Relaxed structures: YScGaN3

Biaxial strain was applied to YScGaN3 in the (001) plane. Positive strain is tensile. Indices refer to the conventional cell of the ordered crystal (Cm). The atoms and the rest of the lattice relaxed, so that the only stress is the imposed one.

YScGaN3 (Cm), +1.5% biaxial strain in the (001) plane, relaxed in PBEsol (VASP):
{"group": "Cm", "cell": {"a": 14.394, "b": 3.273, "c": 6.347, "beta": 104.51}, "sites": [["Ga", "2a", 0.148, 0.5, 0.8196], ["Ga", "2a", 0.4988, 0.5, 0.9893], ["N", "2a", 0.0006, 0.5, 0.271], ["N", "2a", 0.0033, 0.5, 0.7609], ["N", "2a", 0.1579, 0, 0.0602], ["N", "2a", 0.1674, 0, 0.6077], ["N", "2a", 0.3376, 0.5, 0.4266], ["N", "2a", 0.3528, 0.5, 0.9091], ["Sc", "2a", 0.3404, 0, 0.6695], ["Sc", "2a", 0.4982, 0.5, 0.5017], ["Y", "2a", 0.1622, 0.5, 0.3342], ["Y", "2a", 0.3329, 0, 0.15]]}

YScGaN3 (Cm), +3% biaxial strain in the (001) plane, relaxed in PBEsol (VASP):
{"group": "Cm", "cell": {"a": 14.607, "b": 3.322, "c": 6.301, "beta": 105.36}, "sites": [["Ga", "2a", 0.143, 0.5, 0.8222], ["Ga", "2a", 0.4989, 0.5, 0.0066], ["N", "2a", 0.0012, 0.5, 0.26], ["N", "2a", 0.0022, 0.5, 0.7507], ["N", "2a", 0.156, 0, 0.0639], ["N", "2a", 0.1634, 0, 0.6084], ["N", "2a", 0.3384, 0.5, 0.4216], ["N", "2a", 0.3547, 0.5, 0.908], ["Sc", "2a", 0.3493, 0, 0.6716], ["Sc", "2a", 0.4988, 0.5, 0.4978], ["Y", "2a", 0.1647, 0.5, 0.3453], ["Y", "2a", 0.3293, 0, 0.1438]]}

YScGaN3 (Cm), +4.5% biaxial strain in the (001) plane, relaxed in PBEsol (VASP):
{"group": "Cm", "cell": {"a": 14.82, "b": 3.37, "c": 6.275, "beta": 106.17}, "sites": [["Ga", "2a", 0.001, 0, 0.9815], ["Ga", "2a", 0.3607, 0, 0.1749], ["N", "2a", 0.143, 0, 0.0931], ["N", "2a", 0.1614, 0, 0.5835], ["N", "2a", 0.3395, 0.5, 0.3905], ["N", "2a", 0.3458, 0.5, 0.9329], ["N", "2a", 0.498, 0, 0.7453], ["N", "2a", 0.4983, 0, 0.2589], ["Sc", "2a", 0.0008, 0, 0.5041], ["Sc", "2a", 0.1447, 0.5, 0.3278], ["Y", "2a", 0.1731, 0.5, 0.8612], ["Y", "2a", 0.3337, 0, 0.6463]]}

YScGaN3 (Cm), +4.5% biaxial strain in the (001) plane, other dimensions held, relaxed in PBEsol (VASP):
{"group": "Cm", "cell": {"a": 14.819, "b": 3.37, "c": 6.425, "beta": 104.63}, "sites": [["Ga", "2a", 0.0003, 0, 0.9677], ["Ga", "2a", 0.3635, 0, 0.1751], ["N", "2a", 0, 0.5, 0.2743], ["N", "2a", 0.1406, 0, 0.0884], ["N", "2a", 0.1621, 0, 0.5817], ["N", "2a", 0.3407, 0.5, 0.3992], ["N", "2a", 0.349, 0.5, 0.9433], ["N", "2a", 0.4978, 0, 0.75], ["Sc", "2a", 0.1446, 0.5, 0.3245], ["Sc", "2a", 0.4997, 0.5, 0.4971], ["Y", "2a", 0.1686, 0.5, 0.8538], ["Y", "2a", 0.3331, 0, 0.6448]]}
